Crystal record: TiSn2TaSe3S5 (Pm)

This crystal was modelled from TiSn2TaS8 (P2/m; itself made from SnS2 by substitution) by replacing 37.5% of the S by Se in an ordered pattern.

Structure relaxed by r2SCAN+D3(BJ) in the program VASP. Also run on that structure: SOGGA (VASP). Relaxed separately: rev-vdW-DF2 (VASP).

Computing times, on virtual CPUs of a shared Intel Xeon server
Method | k-points | One run
r2SCAN+D3(BJ) (VASP) | 5×8×2 | 5.6 min on 2 CPUs
rev-vdW-DF2 (VASP) | 5×8×2 | 2.1 min on 8 CPUs
SOGGA (VASP) | 5×8×2 | 6.2 min on 1 CPU
One run is the wall time to compute the 12-atom cell from scratch, at fixed geometry with those k-points, plus any analysis of its bands, orbitals and charges, which differs between methods.

The formation energy's elemental references include the S8 molecule. SOGGA is a GGA for solids, which keeps the gradient expansion to second order. The density of states is a broadened average over interpolated bands, and can be 20% or more from the value at the Fermi level itself.

The crystal is monoclinic, Pm (No. 6), with a = 5.957 Å, b = 3.572 Å, c = 12.942 Å, β = 90.3°. Its sites are S 1a (0.757, 0, 0.4126), 1a (0.209, 0, 0.5773), 1a (0.771, 0, 0.9288), 1b (0.242, 1/2, 0.8426), 1b (0.776, 1/2, 0.1592); Se 1b (0.259, 1/2, 0.3480), 1b (0.720, 1/2, 0.6605), 1a (0.276, 0, 0.0727); Ti 1b (0.002, 1/2, 0.9977); Sn 1a (0.025, 0, 0.2395), 1a (0.001, 0, 0.7584); Ta 1b (0.963, 1/2, 0.5026).

Method | Formation energy (eV/atom) | Volume per atom (Å³) | Density of states within 0.4 eV of E_F (states/eV per atom)
r2SCAN+D3(BJ) | −0.859 | 22.95 | 0.23
rev-vdW-DF2 | −0.770 | 23.01 | 0.29
SOGGA | n/a | n/a | 0.29

It has no band gap in r2SCAN+D3(BJ).